Computed properties of Ta5Mn4Ir (P4/mmm)

This crystal was built from Ta5Mn4Co (P4/mmm) by replacing Co by Ir.

Method
r2SCAN: meta-GGA DFT (our DFT code), gave the structure
HSE06: hybrid DFT (our DFT code), relaxed for itself
PBEsol: plane-wave DFT (our DFT code), relaxed for itself

Computing times, on virtual CPUs of a shared Intel Xeon server
Method | k-points | One run
r2SCAN (our DFT code) | 11×11×2 | 2.6 min on 1 CPU
PBEsol (our DFT code) | 11×11×2 | 1.8 min on 1 CPU
r2SCAN (our DFT code, second run) | 11×11×2 | 2.7 min on 1 CPU
HLE17 (VASP) | 11×11×2 | not given
HSE06 (our DFT code) | 10×10×2 | 2.3 min on 6 CPUs
One run is the wall time to compute the 10-atom cell from scratch, at fixed geometry with those k-points, plus any analysis of its bands, orbitals and charges, which differs between methods.

The properties listed below are for a state with no moment on Mn. The formation energy's elemental references include antiferromagnetic fcc Mn. HSE06 tends to make a metal's bands too wide and its moments too large, so a GGA is often nearer to measurement. The density of states is a broadened average over interpolated bands, and can be 20% or more from the value at the Fermi level itself.

Structure
The crystal is tetragonal (P4/mmm). Its primitive cell in JSON:
{"lattice_angstrom": [[3.0389, 0.0, 0.0], [0.0, 3.0389, 0.0], [0.0, 0.0, 15.7204]], "species": ["Mn", "Mn", "Mn", "Mn", "Ir", "Ta", "Ta", "Ta", "Ta", "Ta"], "fractional": [[0.5, 0.5, 0.097], [0.5, 0.5, 0.903], [0.5, 0.5, 0.2917], [0.5, 0.5, 0.7083], [0.5, 0.5, 0.5], [0.0, 0.0, 0.0], [0.0, 0.0, 0.1936], [0.0, 0.0, 0.8064], [0.0, 0.0, 0.3864], [0.0, 0.0, 0.6136]]}

Properties
Property | r2SCAN | HSE06 | PBEsol
Formation energy (eV/atom) | −0.183 | 0.201 | −0.284
Volume per atom (Å³) | 14.52 | 14.50 | 14.26
Bulk modulus (GPa) | 259 | n/a | 264
Density of states at E_F (states/eV per atom) | 0.58 | 0.40 | 0.64
Shear modulus (GPa) | 98 | n/a | 101
Debye temperature from elasticity (K) | 350 | n/a | 353

It has no band gap in r2SCAN, and the states at the Fermi level are mainly Ta d and Mn d. It has none in HSE06 either.

Stability
At 0 K, PBEsol finds no imaginary vibration at the zone centre.